Relaxed structures: MoPtAl

In MoPtAl, every Al atom was replaced by Si, Ti, Co or Ga. Each began in the structure of MoPtAl, and the atoms and the lattice relaxed within its symmetry.

MoPtAl (Cmmm), relaxed in PBEsol:
{"group": "Cmmm", "cell": {"a": 3.834, "b": 11.496, "c": 4.08}, "sites": [["Al", "4j", 0, 0.3466, 0.5], ["Mo", "4i", 0, 0.1795, 0], ["Pt", "2b", 0, 0.5, 0], ["Pt", "2d", 0, 0, 0.5]]}

MoPtAl (Cmmm), relaxed in HISS+SOC (doubtful: it relaxed to a cell whose proportions differ from the given one's by over 8%):
{"group": "Cmmm", "cell": {"a": 3.576, "b": 11.923, "c": 4.185}, "sites": [["Al", "4j", 0, 0.3443, 0.5], ["Mo", "4i", 0, 0.1766, 0], ["Pt", "2b", 0, 0.5, 0], ["Pt", "2d", 0, 0, 0.5]]}

MoPtAl (Cmmm), relaxed in HSE06:
{"group": "Cmmm", "cell": {"a": 3.646, "b": 11.823, "c": 4.191}, "sites": [["Al", "4j", 0, 0.3452, 0.5], ["Mo", "4i", 0, 0.1776, 0], ["Pt", "2b", 0, 0.5, 0], ["Pt", "2d", 0, 0, 0.5]]}

MoPtSi (Cmmm), unstable to distortion according to a learned potential, relaxed in PBEsol:
{"group": "Cmmm", "cell": {"a": 3.994, "b": 11.528, "c": 3.76}, "sites": [["Mo", "4i", 0, 0.1846, 0], ["Pt", "2b", 0, 0.5, 0], ["Pt", "2d", 0, 0, 0.5], ["Si", "4j", 0, 0.3463, 0.5]]}

MoPtSi (Cmmm), unstable to distortion according to a learned potential, relaxed in HISS+SOC:
{"group": "Cmmm", "cell": {"a": 3.868, "b": 11.535, "c": 3.848}, "sites": [["Mo", "4i", 0, 0.1845, 0], ["Pt", "2b", 0, 0.5, 0], ["Pt", "2d", 0, 0, 0.5], ["Si", "4j", 0, 0.3445, 0.5]]}

MoPtSi (Cmmm), unstable to distortion according to a learned potential, relaxed in HSE06:
{"group": "Cmmm", "cell": {"a": 3.916, "b": 11.572, "c": 3.835}, "sites": [["Mo", "4i", 0, 0.1851, 0], ["Pt", "2b", 0, 0.5, 0], ["Pt", "2d", 0, 0, 0.5], ["Si", "4j", 0, 0.3455, 0.5]]}

MoPtTi (Cmmm), relaxed in PBEsol:
{"group": "Cmmm", "cell": {"a": 3.61, "b": 12.449, "c": 4.059}, "sites": [["Mo", "4i", 0, 0.1693, 0], ["Pt", "2b", 0, 0.5, 0], ["Pt", "2d", 0, 0, 0.5], ["Ti", "4j", 0, 0.3428, 0.5]]}

MoPtTi (Cmmm), relaxed in HISS+SOC:
{"group": "Cmmm", "cell": {"a": 3.55, "b": 12.53, "c": 4.107}, "sites": [["Mo", "4i", 0, 0.1704, 0], ["Pt", "2b", 0, 0.5, 0], ["Pt", "2d", 0, 0, 0.5], ["Ti", "4j", 0, 0.3437, 0.5]]}

MoPtTi (Cmmm), relaxed in HSE06:
{"group": "Cmmm", "cell": {"a": 3.571, "b": 12.513, "c": 4.125}, "sites": [["Mo", "4i", 0, 0.1708, 0], ["Pt", "2b", 0, 0.5, 0], ["Pt", "2d", 0, 0, 0.5], ["Ti", "4j", 0, 0.3435, 0.5]]}

MoPtCo (Cmmm), relaxed in PBEsol:
{"group": "Cmmm", "cell": {"a": 3.771, "b": 11.316, "c": 3.767}, "sites": [["Co", "4j", 0, 0.3278, 0.5], ["Mo", "4i", 0, 0.1746, 0], ["Pt", "2b", 0, 0.5, 0], ["Pt", "2d", 0, 0, 0.5]]}

MoPtCo (Cmmm), relaxed in HISS+SOC:
{"group": "Cmmm", "cell": {"a": 3.758, "b": 11.518, "c": 3.808}, "sites": [["Co", "4j", 0, 0.3333, 0.5], ["Mo", "4i", 0, 0.1752, 0], ["Pt", "2b", 0, 0.5, 0], ["Pt", "2d", 0, 0, 0.5]]}

MoPtCo (Cmmm), relaxed in HSE06:
{"group": "Cmmm", "cell": {"a": 3.776, "b": 11.22, "c": 3.797}, "sites": [["Co", "4j", 0, 0.3276, 0.5], ["Mo", "4i", 0, 0.1768, 0], ["Pt", "2b", 0, 0.5, 0], ["Pt", "2d", 0, 0, 0.5]]}

MoPtGa (Cmmm), relaxed in PBEsol:
{"group": "Cmmm", "cell": {"a": 3.887, "b": 11.715, "c": 3.952}, "sites": [["Ga", "4j", 0, 0.3474, 0.5], ["Mo", "4i", 0, 0.1815, 0], ["Pt", "2b", 0, 0.5, 0], ["Pt", "2d", 0, 0, 0.5]]}

MoPtGa (Cmmm), relaxed in HISS+SOC (doubtful: it relaxed to a cell whose proportions differ from the given one's by over 8%):
{"group": "Cmmm", "cell": {"a": 3.552, "b": 12.078, "c": 4.176}, "sites": [["Ga", "4j", 0, 0.342, 0.5], ["Mo", "4i", 0, 0.1767, 0], ["Pt", "2b", 0, 0.5, 0], ["Pt", "2d", 0, 0, 0.5]]}

MoPtGa (Cmmm), relaxed in HSE06 (doubtful: it relaxed to a cell whose proportions differ from the given one's by over 8%):
{"group": "Cmmm", "cell": {"a": 3.613, "b": 12.024, "c": 4.184}, "sites": [["Ga", "4j", 0, 0.3429, 0.5], ["Mo", "4i", 0, 0.178, 0], ["Pt", "2b", 0, 0.5, 0], ["Pt", "2d", 0, 0, 0.5]]}

MoPtGa (Cmmm), held on the lattice of MoPtAl, relaxed in r2SCAN:
{"group": "Cmmm", "cell": {"a": 3.831, "b": 11.542, "c": 4.122}, "sites": [["Ga", "4j", 0, 0.3452, 0.5], ["Mo", "4i", 0, 0.1804, 0], ["Pt", "2b", 0, 0.5, 0], ["Pt", "2d", 0, 0, 0.5]]}

MoPtGa (Cmmm), held on the lattice of MoPtAl, relaxed in PBEsol:
{"group": "Cmmm", "cell": {"a": 3.833, "b": 11.496, "c": 4.08}, "sites": [["Ga", "4j", 0, 0.3451, 0.5], ["Mo", "4i", 0, 0.1802, 0], ["Pt", "2b", 0, 0.5, 0], ["Pt", "2d", 0, 0, 0.5]]}

MoPtGa (Cmmm), held on the lattice of MoPtAl, relaxed in HISS+SOC (doubtful: it relaxed to a cell whose proportions differ from the given one's by over 8%):
{"group": "Cmmm", "cell": {"a": 3.576, "b": 11.924, "c": 4.185}, "sites": [["Ga", "4j", 0, 0.3417, 0.5], ["Mo", "4i", 0, 0.1768, 0], ["Pt", "2b", 0, 0.5, 0], ["Pt", "2d", 0, 0, 0.5]]}

MoPtGa (Cmmm), held on the lattice of MoPtAl, relaxed in HSE06:
{"group": "Cmmm", "cell": {"a": 3.641, "b": 11.832, "c": 4.193}, "sites": [["Ga", "4j", 0, 0.3426, 0.5], ["Mo", "4i", 0, 0.1782, 0], ["Pt", "2b", 0, 0.5, 0], ["Pt", "2d", 0, 0, 0.5]]}
